Crystal record: W2Re2SeTe7 (P3m1)

W2Re2SeTe7 was modelled from W2Mo2SeTe7 (P3m1; itself made from MoTe2 by substitution) by replacing Mo by Re.

rev-vdW-DF2: plane-wave DFT (VASP), gave the structure
r2SCAN: meta-GGA DFT (VASP), at the rev-vdW-DF2 geometry

Computing times, on virtual CPUs of a shared server
Method | k-points | One run
rev-vdW-DF2 (VASP) | 10×10×1 | 6.2 min on 16 CPUs
r2SCAN (VASP) | 10×10×1 | 41 min on 4 CPUs
One run is the wall time to compute the 12-atom cell from scratch, at fixed geometry with those k-points, plus any analysis of its bands, orbitals and charges, which differs between methods.

A machine-learned potential finds that this structure, once disturbed, distorts and gains at least 62 meV per atom. The density of states is a broadened average over interpolated bands, and can be 20% or more from the value at the Fermi level itself. The spins were started parallel, and another order may lie lower.

data_W2Re2SeTe7
_symmetry_space_group_name_H-M 'P3m1'
_symmetry_Int_Tables_number 156
_cell_length_a 3.541
_cell_length_b 3.541
_cell_length_c 27.41
_cell_angle_alpha 90
_cell_angle_beta 90
_cell_angle_gamma 120
loop_
_atom_site_label
_atom_site_fract_x
_atom_site_fract_y
_atom_site_fract_z
Se1 0.3333 0.6667 0.0587
Re1 0 0 0.6283
Re2 0.3333 0.6667 0.8775
Te1 0 0 0.3081
Te2 0.3333 0.6667 0.1835
Te3 0 0 0.441
Te4 0 0 0.8129
Te5 0.3333 0.6667 0.5645
Te6 0.3333 0.6667 0.6929
Te7 0 0 0.9413
W1 0 0 0.1167
W2 0.3333 0.6667 0.3746

Formation energy (eV/atom): rev-vdW-DF2 gives 0.044
Spin moment per atom (μB): rev-vdW-DF2 gives 0.09, r2SCAN gives 0.17
Volume per atom (Å³): rev-vdW-DF2 gives 24.80
Density of states within 0.4 eV of E_F (states/eV per atom): rev-vdW-DF2 gives 0.49, r2SCAN gives 0.32

It has no band gap in rev-vdW-DF2, and the states at the Fermi level are mainly Re d.

In rev-vdW-DF2 it is unstable against its elements.